Relaxed structures: Pt2Si

Films of Pt2Si with (100) faces were cut to different thicknesses. Each has the bulk's composition, and bare surfaces. The in-plane lattice was held at the bulk's, and all atoms relaxed.

The (100) surface of Pt2Si (I4/mmm), 11.9 Å film, relaxed in PBE (VASP):
18
Lattice="3.9679 0 0 0 6.021 0 0 0 22.9198" pbc="T T F"
Pt 0 1.622 6.55
Si 1.984 3.011 6.455
Pt 0 4.399 6.55
Si 0 0 8.397
Pt 1.984 1.485 8.501
Pt 1.984 4.536 8.501
Pt 0 1.497 10.462
Si 1.984 3.011 10.458
Pt 0 4.524 10.462
Si 0 0 12.462
Pt 1.984 1.513 12.458
Pt 1.984 4.508 12.458
Pt 0 1.526 14.419
Pt 0 4.495 14.419
Si 1.984 3.011 14.523
Pt 1.984 1.389 16.37
Pt 1.984 4.632 16.37
Si 0 0 16.465
